Computed properties of Ba2Ta2O7 (Fd-3m)

This crystal was derived from Ca2Ta2O7 (Fd-3m) by replacing Ca by Ba.

The geometry is from PBE (VASP, 520 eV cutoff) under symmetry constraints. Single-point runs followed with the hybrid HSE06@PBE (GPAW) and PBEsol (GPAW). Values from the machine-learned potential MACE-MPA-0+D3(BJ) follow a separate relaxation.

Computing times, on virtual CPUs of a shared server
Method | k-points | One run
PBE (VASP) | 4×4×4 | not given
PBEsol (GPAW) | 4×4×4 | 5.2 min on 4 CPUs
revTPSS (VASP) | 4×4×4 | not given
HSE06@PBE (GPAW) | 2×2×2 | 3.6 min on 6 CPUs
MACE-MPA-0+D3(BJ) | n/a | 1.3 s on 1 CPU
One run is the wall time to compute the 22-atom cell from scratch, at fixed geometry with those k-points, plus any analysis of its bands, orbitals and charges, which differs between methods.

Cubic, Fd-3m (No. 227, origin choice 1), with a = 10.971 Å
O 48f (0, 0, 0.1815), 8b (0, 0, 1/2)
Ba 16d (0.1250, 0.1250, 0.6250)
Ta 16c (0.1250, 0.1250, 0.1250)

Ba has 8 O at 2.38 to 2.88 Å; Ta has 6 O at 2.04 Å.

Property | Method and value
Band gap (eV) | PBE gives 1.15, HSE06@PBE gives 2.67, PBEsol gives 0.93
Formation energy (eV/atom) | PBE gives −2.920, MACE-MPA-0+D3(BJ) gives −3.055
Volume per atom (Å³) | PBE gives 15.00, MACE-MPA-0+D3(BJ) gives 15.15
Bulk modulus (GPa) | PBE gives 153, MACE-MPA-0+D3(BJ) gives 144
Harmonic-mean electron mass (m_e) | PBE gives 0.802, PBEsol gives 0.796
Harmonic-mean hole mass (m_e) | PBE gives 1.12, PBEsol gives 0.98
Shear modulus (GPa) | PBE gives 88, MACE-MPA-0+D3(BJ) gives 77

In PBE the gap is direct; the valence edge is mainly O p; the conduction edge is mainly Ta d. In GPAW, PBE gives a band gap of 0.96 eV and a harmonic-mean hole mass of 1.01 m_e.

At 0 K, PBE finds it unstable, with imaginary vibration at the zone centre (down to 62i cm⁻¹).